GeSnS2 (C2/m)

GeSnS2 was built from PbSnS2 (C2/m; itself made from PbS by substitution) by replacing Pb by Ge.

How was it computed?
The geometry is from r2SCAN (500 eV cutoff) under symmetry constraints. Values from the hybrid HSEsol, PBEsol and the machine-learned potential PET-OMat-S follow a separate relaxation.

Computing times, on virtual CPUs of a shared Intel Xeon server
Method | k-points | One run
r2SCAN | 7×7×4 | 3.9 min on 1 CPU
PBEsol | 7×7×4 | 1.9 min on 1 CPU
r2SCAN+SOC | 7×7×4 | 3.2 min on 2 CPUs
HSE06 | 4×4×3 | 3.5 min on 1 CPU
HSEsol | 4×4×3 | 3.3 min on 1 CPU
PET-OMat-S | n/a | under 1 s on 1 CPU
One run is the wall time to compute the 8-atom cell from scratch, at fixed geometry with those k-points, plus any analysis of its bands, orbitals and charges, which differs between methods. Semilocal runs correct the energies, forces and stresses of HSE06 and HSEsol for a coarse k-mesh, and a single run's time leaves them out.

A machine-learned potential finds that this structure, once disturbed, distorts and gains at least 36 meV per atom. The formation energy's elemental references include the S8 molecule. HSEsol is HSE06's screened hybrid on PBEsol in place of PBE.

What does the calculation predict?
Property | Method and value
Formation energy (eV/atom) | r2SCAN gives −0.277, PBEsol gives −0.364, PET-OMat-S gives −0.306
Volume per atom (Å³) | r2SCAN gives 22.49, HSEsol gives 21.59, PBEsol gives 21.44, PET-OMat-S gives 22.78
Bulk modulus (GPa) | PBEsol gives 59, PET-OMat-S gives 49
Shear modulus (GPa) | PBEsol gives 36, PET-OMat-S gives 29
Debye temperature from elasticity (K) | PBEsol gives 320, PET-OMat-S gives 290
Highest TO phonon at Γ (cm⁻¹) | r2SCAN gives 246, PBEsol gives 242, PET-OMat-S gives 233

It has no band gap in r2SCAN. It has none in HSEsol either.

What is known of its stability?
The polar vibrations of monochalcogenides of Ge, Sn or Pb are sensitive to the pseudopotential, the basis and, with a narrow gap or none, the k-mesh. Under one functional, two programs can differ on them by tens of cm⁻¹, and even on whether the cell is stable, so a difference between methods needn't come from the functional. At 0 K, r2SCAN finds it unstable, with imaginary vibration at the zone centre (down to 105i cm⁻¹).

Where are the atoms?
Monoclinic, C2/m (No. 12), with a = 13.063 Å, b = 3.958 Å, c = 7.086 Å, β = 100.8°
S 4i (0.7513, 0, 0.216), 2d (0, 1/2, 1/2), 2a (0, 0, 0)
Sn 4i (0.1182, 0, 0.364)
Ge 4i (0.3654, 0, 0.107)

Sn has 6 S at 2.74 to 3.14 Å; Ge has 6 S at 2.50 to 3.00 Å.